Relaxed structures: Y3IrPd2Al3

Films of Y3IrPd2Al3 with (10-10) faces were cut to different thicknesses. Each has the bulk's composition, and bare surfaces. Indices refer to the conventional cell of the ordered crystal (P-62m). The in-plane lattice was held at the bulk's, and all atoms relaxed.

Y3IrPd2Al3 (P-62m), relaxed in PBEsol:
{"group": "P-62m", "cell": {"a": 6.979, "c": 4.099}, "sites": [["Al", "3g", 0, 0.2326, 0.5], ["Ir", "1a", 0, 0, 0], ["Pd", "2d", "1/3", "2/3", 0.5], ["Y", "3f", 0, 0.5871, 0]]}

The (10-10) surface of Y3IrPd2Al3 (P-62m), 6.0 Å film, relaxed in r2SCAN:
9
Lattice="7.0341 0 0 0 4.1331 0 0 0 17.978" pbc="T T F"
Y 2.108 0 6.617
Pd 0.011 2.067 7.093
Al 4.389 2.067 7.646
Ir 3.364 0 8.989
Y 6.406 0 8.989
Al 1.834 2.067 8.989
Al 4.389 2.067 10.332
Pd 0.011 2.067 10.885
Y 2.108 0 11.361

The (10-10) surface of Y3IrPd2Al3 (P-62m), 6.0 Å film, relaxed in PBEsol:
9
Lattice="6.978 0 0 0 4.1006 0 0 0 17.978" pbc="T T F"
Y 2.076 0 6.634
Pd 0.011 2.05 7.1
Al 4.368 2.05 7.635
Ir 3.344 0 8.989
Y 6.366 0 8.989
Al 1.803 2.05 8.989
Al 4.368 2.05 10.343
Pd 0.011 2.05 10.878
Y 2.076 0 11.344

The (10-10) surface of Y3IrPd2Al3 (P-62m), 12.1 Å film, relaxed in r2SCAN:
18
Lattice="7.0341 0 0 0 4.1331 0 0 0 24.0184" pbc="T T F"
Y 2.186 0 6.594
Pd 0.042 2.067 7.032
Al 4.391 2.067 7.625
Y 6.415 0 8.903
Ir 3.426 0 8.994
Al 1.862 2.067 8.951
Al 4.312 2.067 10.359
Pd 7 2.067 10.989
Y 2.02 0 11.471
Y 5.537 0 12.547
Pd 3.483 2.067 13.029
Al 0.795 2.067 13.659
Ir 6.943 0 15.024
Y 2.898 0 15.115
Al 5.379 2.067 15.067
Al 0.874 2.067 16.393
Pd 3.559 2.067 16.986
Y 5.703 0 17.425

The (10-10) surface of Y3IrPd2Al3 (P-62m), 12.1 Å film, relaxed in PBEsol:
18
Lattice="6.978 0 0 0 4.1006 0 0 0 24.0184" pbc="T T F"
Y 2.13 0 6.631
Pd 0.038 2.05 7.067
Al 4.373 2.05 7.637
Y 6.368 0 8.934
Ir 3.403 0 8.996
Al 1.823 2.05 8.986
Al 4.291 2.05 10.394
Pd 6.955 2.05 11.001
Y 2.019 0 11.472
Y 5.508 0 12.546
Pd 3.466 2.05 13.017
Al 0.802 2.05 13.624
Ir 6.892 0 15.022
Al 5.312 2.05 15.032
Y 2.879 0 15.084
Al 0.884 2.05 16.381
Pd 3.527 2.05 16.952
Y 5.619 0 17.388

The (10-10) surface of Y3IrPd2Al3 (P-62m), 18.1 Å film, relaxed in r2SCAN:
27
Lattice="7.0341 0 0 0 4.1331 0 0 0 30.0588" pbc="T T F"
Y 2.19 0 6.576
Pd 0.052 2.067 7.001
Al 4.4 2.067 7.6
Y 6.417 0 8.872
Al 1.868 2.067 8.923
Ir 3.43 0 8.964
Al 4.316 2.067 10.325
Pd 6.993 2.067 10.938
Y 2.015 0 11.448
Y 5.577 0 12.528
Pd 3.511 2.067 12.961
Al 0.802 2.067 13.639
Y 2.91 0 15.029
Ir 7.014 0 15.029
Al 5.411 2.067 15.029
Al 0.802 2.067 16.42
Pd 3.511 2.067 17.098
Y 5.577 0 17.531
Y 2.015 0 18.61
Pd 6.993 2.067 19.121
Al 4.316 2.067 19.734
Ir 3.43 0 21.095
Al 1.868 2.067 21.136
Y 6.417 0 21.186
Al 4.4 2.067 22.459
Pd 0.052 2.067 23.058
Y 2.19 0 23.483

The (10-10) surface of Y3IrPd2Al3 (P-62m), 18.1 Å film, relaxed in PBEsol:
27
Lattice="6.978 0 0 0 4.1006 0 0 0 30.0588" pbc="T T F"
Y 2.129 0 6.64
Pd 0.042 2.05 7.064
Al 4.376 2.05 7.633
Y 6.366 0 8.931
Ir 3.406 0 8.992
Al 1.827 2.05 8.985
Al 4.291 2.05 10.383
Pd 6.945 2.05 10.977
Y 2.012 0 11.476
Y 5.54 0 12.549
Pd 3.494 2.05 12.982
Al 0.813 2.05 13.627
Y 2.89 0 15.029
Ir 6.97 0 15.029
Al 5.35 2.05 15.029
Al 0.813 2.05 16.432
Pd 3.494 2.05 17.076
Y 5.54 0 17.51
Y 2.012 0 18.582
Pd 6.945 2.05 19.082
Al 4.291 2.05 19.676
Ir 3.406 0 21.067
Y 6.366 0 21.128
Al 1.827 2.05 21.074
Al 4.376 2.05 22.426
Pd 0.042 2.05 22.995
Y 2.129 0 23.418
